YPd2Zn (P63/mmc)

YPd2Zn was derived from YNi2Zn (Pmma; itself a constructed crystal) by replacing Ni by Pd, then relaxing it anew from a structure of space group P63/mmc.

r2SCAN: meta-GGA DFT (VASP), gave the structure
HSE06: hybrid DFT (VASP), at the r2SCAN geometry
PBEsol: plane-wave DFT (VASP), relaxed for itself

Computing times, on virtual CPUs of a shared Intel Xeon server
Method | k-points | One run
r2SCAN (VASP) | 11×11×4 | not given
r2SCAN (GPAW) | 11×11×4 | 16 min on 8 CPUs
PBEsol (VASP) | 11×11×4 | not given
LAK (VASP) | 11×11×4 | not given
rMS-RPBEl (VASP) | 11×11×4 | not given
HSE06 (VASP) | 10×10×4 | not given
One run is the wall time to compute the 8-atom cell from scratch, at fixed geometry with those k-points, plus any analysis of its bands, orbitals and charges, which differs between methods. HSE06 (VASP) takes its exact exchange from every second k-point along each axis.

HSE06 tends to make a metal's bands too wide and its moments too large, so a GGA is often nearer to measurement. The density of states is a broadened average over interpolated bands, and can be 20% or more from the value at the Fermi level itself.

The crystal is hexagonal (P63/mmc). Its primitive cell in POSCAR format:
YPd2Zn
1.0
4.372 0 0
-2.186 3.7863 0
0 0 8.9646
Pd Zn Y
4 2 2
Direct
0.3333 0.6667 0.5813
0.6667 0.3333 0.4187
0.6667 0.3333 0.0813
0.3333 0.6667 0.9187
0 0 0
0 0 0.5
0.3333 0.6667 0.25
0.6667 0.3333 0.75

Formation energy (eV/atom): r2SCAN gives −0.832, PBEsol gives −0.781
Volume per atom (Å³): r2SCAN gives 18.55, PBEsol gives 18.04
Density of states at E_F (states/eV per atom): r2SCAN gives 0.44, HSE06 gives 0.37, PBEsol gives 0.46

It has no band gap in r2SCAN, and the states at the Fermi level are mainly Y d, Pd d and Pd p. It has none in HSE06 either.

The measured lattice constant a is 4.373 Å (Gerke et al., 2016), while r2SCAN gives 4.372 Å. The measured lattice constant c is 8.914 Å (Gerke et al., 2016), while r2SCAN gives 8.965 Å. The measured volume per atom is 18.45 Å³ (Gerke et al., 2016), while r2SCAN gives 18.55 Å³.

At 0 K, the machine-learned potential PET-OMAD-S finds no imaginary vibration in a supercell of 32 atoms.